Relaxed structures: ZnV2O4

In ZnV2O4, one V atom in 8 was replaced by Li or Cr. All runs used one cell of 28 atoms, in which the atoms and the lattice relaxed.

Li substituting for V in ZnV2O4 (I41/amd), 1 in 8, spin-polarized, relaxed in PBEsol:
{"group": "P2/m", "cell": {"a": 5.947, "b": 5.673, "c": 8.26, "beta": 93.09}, "sites": [["Li", "1c", 0, 0, 0.5], ["O", "2m", 0.0378, 0, 0.2502], ["O", "2m", 0.4822, 0, 0.7436], ["O", "2n", 0.0438, 0.5, 0.2423], ["O", "2n", 0.4855, 0.5, 0.2434], ["O", "4o", 0.2526, 0.2683, 0.0221], ["O", "4o", 0.2609, 0.2385, 0.4894], ["V", "1b", 0, 0.5, 0], ["V", "1e", 0.5, 0.5, 0], ["V", "1g", 0.5, 0, 0.5], ["V", "4o", 0.2743, 0.2218, 0.2694], ["Zn", "2m", 0.2327, 0, 0.8811], ["Zn", "2n", 0.2222, 0.5, 0.6368]]}

Li substituting for V in ZnV2O4 (I41/amd), 1 in 8, spin-polarized, relaxed in r2SCAN (doubtful):
{"group": "P2/m", "cell": {"a": 5.895, "b": 5.805, "c": 8.458, "beta": 90.69}, "sites": [["Li", "1c", 0, 0, 0.5], ["O", "2m", 0.0294, 0, 0.2461], ["O", "2m", 0.4933, 0, 0.2595], ["O", "2n", 0.0179, 0.5, 0.238], ["O", "2n", 0.4718, 0.5, 0.2423], ["O", "4o", 0.2535, 0.2679, 0.0157], ["O", "4o", 0.2604, 0.2352, 0.4817], ["V", "1b", 0, 0.5, 0], ["V", "1e", 0.5, 0.5, 0], ["V", "1g", 0.5, 0, 0.5], ["V", "4o", 0.2515, 0.2392, 0.2571], ["Zn", "2m", 0.2485, 0, 0.8787], ["Zn", "2n", 0.2458, 0.5, 0.6214]]}

Cr substituting for V in ZnV2O4 (I41/amd), 1 in 8, spin-polarized, relaxed in PBEsol:
{"group": "P2/m", "cell": {"a": 5.888, "b": 5.812, "c": 8.328, "beta": 90.32}, "sites": [["Cr", "1c", 0, 0, 0.5], ["O", "2m", 0.0282, 0, 0.2614], ["O", "2m", 0.4784, 0, 0.2585], ["O", "2n", 0.017, 0.5, 0.2408], ["O", "2n", 0.49, 0.5, 0.2423], ["O", "4o", 0.2485, 0.2282, 0.4888], ["O", "4o", 0.2496, 0.2684, 0.0064], ["V", "1b", 0, 0.5, 0], ["V", "1e", 0.5, 0.5, 0], ["V", "1g", 0.5, 0, 0.5], ["V", "4o", 0.2541, 0.2597, 0.2465], ["Zn", "2m", 0.2462, 0, 0.8683], ["Zn", "2n", 0.2439, 0.5, 0.6207]]}

Cr substituting for V in ZnV2O4 (I41/amd), 1 in 8, spin-polarized, relaxed in r2SCAN:
{"group": "P2/m", "cell": {"a": 5.931, "b": 5.879, "c": 8.422, "beta": 90.02}, "sites": [["Cr", "1a", 0, 0, 0], ["O", "2m", 0.0225, 0, 0.2386], ["O", "2m", 0.4837, 0, 0.2366], ["O", "2n", 0.0163, 0.5, 0.2632], ["O", "2n", 0.4771, 0.5, 0.2551], ["O", "4o", 0.2455, 0.2283, 0.0093], ["O", "4o", 0.253, 0.2689, 0.4905], ["V", "1d", 0.5, 0, 0], ["V", "1f", 0, 0.5, 0.5], ["V", "1h", 0.5, 0.5, 0.5], ["V", "4o", 0.2508, 0.251, 0.2493], ["Zn", "2m", 0.2486, 0, 0.6276], ["Zn", "2n", 0.2482, 0.5, 0.8764]]}
